Hexagonal SrAgZn from first principles

SrAgZn was derived from SrAgIn (P-62m) by replacing In by Zn.

The geometry is from r2SCAN (our DFT code, 500 eV cutoff) under symmetry constraints. Values from the hybrid HSE06 (our DFT code), PBEsol (our DFT code) and the machine-learned potential PET-MAD-S 1.6 follow a separate relaxation.

Computing times, on virtual CPUs of a shared AMD EPYC server
Method | k-points | One run
r2SCAN (our DFT code) | 5×5×7 | 64 s on 1 CPU
PBEsol (our DFT code) | 5×5×7 | 37 s on 1 CPU
r2SCAN+SOC (our DFT code) | 5×5×7 | 84 s on 2 CPUs
HSE06 (our DFT code) | 5×5×7 | 2 min on 8 CPUs
HSE12s (our DFT code) | 5×5×7 | 72 s on 8 CPUs
PET-MAD-S 1.6 | n/a | under 1 s on 1 CPU
One run is the wall time to compute the 9-atom cell from scratch, at fixed geometry with those k-points, plus any analysis of its bands, orbitals and charges, which differs between methods.

r2SCAN: This metal's shear constants change too much with the k-mesh or smearing to give. HSE06 tends to make a metal's bands too wide and its moments too large, so a GGA is often nearer to measurement. The density of states is a broadened average over interpolated bands, and can be 20% or more from the value at the Fermi level itself.

The crystal is hexagonal, P-62m (No. 189), with a = 7.588 Å, c = 4.454 Å. Its sites are Sr 3f (0, 0.5859, 0); Ag 1a (0, 0, 0), 2d (1/3, 2/3, 1/2); Zn 3g (0, 0.2212, 1/2).

At 0 K, PET-MAD-S 1.6 finds a vibration that is very soft or unstable.

Property | r2SCAN | HSE06 | PBEsol | PET-MAD-S 1.6
Formation energy (eV/atom) | −0.190 | −0.179 | −0.186 | −0.224
Volume per atom (Å³) | 24.68 | 25.79 | 23.68 | 24.59
Bulk modulus (GPa) | n/a | n/a | n/a | 39
Density of states at E_F (states/eV per atom) | 0.65 | 0.54 | 0.66 | n/a
Highest phonon at Γ (cm⁻¹) | n/a | n/a | 147 | 145

It has no band gap in r2SCAN. It has none in HSE06 or HSE12s either. VdW-DF2 in the program VASP disagrees on the formation energy, giving −0.419 eV/atom.